Na2Ag2Cl3Br (R3m)

Na2Ag2Cl3Br was derived from Li2Ag2Cl3Br (R3m; itself made from LiCl by substitution) by replacing Li by Na.

How was it computed?
We optimised the atoms and lattice with plane-wave PBEsol in Quantum ESPRESSO, keeping the symmetry. We then ran LAK (VASP) and PBE (VASP) on the result. For comparison we relaxed it with the machine-learned potential SevenNet-0+D3(BJ).

Computing times, on virtual CPUs of a shared server
Method | k-points | One run
PBEsol (Quantum ESPRESSO) | 7×7×7 | 2.2 min on 8 CPUs
PBE (VASP) | 7×7×7 | not given
LAK (VASP) | 7×7×7 | not given
SevenNet-0+D3(BJ) | n/a | under 1 s on 1 CPU
One run is the wall time to compute the 8-atom cell from scratch, at fixed geometry with those k-points, plus any analysis of its bands, orbitals and charges, which differs between methods.

The formation energy's elemental references include the Br2 molecule.

Where are the atoms?
The crystal is trigonal (R3m). Its primitive cell in extended XYZ format, in Å:
8
Lattice="2.0053 3.4733 0 -2.0053 3.4733 0 0 -2.3155 12.5972" pbc="T T T"
Na 0 4.631 12.563
Na 0 2.316 6.449
Cl 0 4.631 8.014
Cl 0 2.316 10.949
Cl 0 2.316 1.533
Br 0 0 4.637
Ag 0 4.631 3.04
Ag 0 0 9.502

What is known of its stability?
At 0 K, SevenNet-0+D3(BJ) finds no imaginary vibration in a supercell of 32 atoms.

What does the calculation predict?
Property | Method and value
Band gap (eV) | PBEsol gives 2.12, LAK gives 3.14, PBE gives 2.28
Formation energy (eV/atom) | PBEsol gives −1.098, SevenNet-0+D3(BJ) gives −1.234
Volume per atom (Å³) | PBEsol gives 21.93, SevenNet-0+D3(BJ) gives 22.19
Bulk modulus (GPa) | SevenNet-0+D3(BJ) gives 35
Harmonic-mean electron mass (m_e) | LAK gives 0.355, PBE gives 0.323
Harmonic-mean hole mass (m_e) | LAK gives 1.51, PBE gives 1.34

In PBEsol the gap is direct; the valence edge is mainly Br p and Ag d. Local-orbital PBE in the program SIESTA disagrees on the volume per atom, giving 23.76 Å³.